In5Ga3Sb4As4 (R3m)

This crystal was derived from In5Ga3P4As4 (R3m; itself made from InP by substitution) by replacing P by Sb.

Method
VASP relaxed the cell in r2SCAN, with PBE PAW potentials (Ga_d, As, In_d, Sb), a 520 eV cutoff, Gaussian smearing of 0.1 eV. A copy was also relaxed with PBEsol (VASP) and the machine-learned potential PET-MAD-S 1.6.

Computing times, on virtual CPUs of a shared Intel Xeon server
Method | k-points | One run
r2SCAN (VASP) | 6×6×6 | 4.3 min on 16 CPUs
PBEsol (VASP) | 6×6×6 | 4.7 min on 8 CPUs
TASK (VASP) | 6×6×6 | 29 min on 6 CPUs
HSE06 (VASP) | 4×4×4 | 2.1 h on 16 CPUs
PET-MAD-S 1.6 | n/a | under 1 s on 1 CPU
One run is the wall time to compute the 16-atom cell from scratch, at fixed geometry with those k-points, plus any analysis of its bands, orbitals and charges, which differs between methods.

Properties
Method | Formation energy (eV/atom) | Volume per atom (Å³) | Bulk modulus (GPa)
r2SCAN | −0.262 | 29.59 | n/a
PBEsol | −0.109 | 29.24 | n/a
PET-MAD-S 1.6 | −0.267 | 29.46 | 50

It has no band gap in r2SCAN.

Stability
At 0 K, PET-MAD-S 1.6 finds no imaginary vibration in a supercell of 64 atoms.

Structure
data_In5Ga3Sb4As4
_symmetry_space_group_name_H-M 'R3m'
_symmetry_Int_Tables_number 160
_cell_length_a 4.369
_cell_length_b 4.369
_cell_length_c 85.91
_cell_angle_alpha 90
_cell_angle_beta 90
_cell_angle_gamma 120
loop_
_atom_site_label
_atom_site_fract_x
_atom_site_fract_y
_atom_site_fract_z
Sb1 0 0 0.9678
Sb2 0 0 0.5885
Sb3 0 0 0.8441
Sb4 0 0 0.3468
Ga1 0 0 0.245
Ga2 0 0 0.875
Ga3 0 0 0.1259
As1 0 0 0.2163
As2 0 0 0.4671
As3 0 0 0.0972
As4 0 0 0.7231
In1 0 0 0.0004
In2 0 0 0.6213
In3 0 0 0.4978
In4 0 0 0.754
In5 0 0 0.3798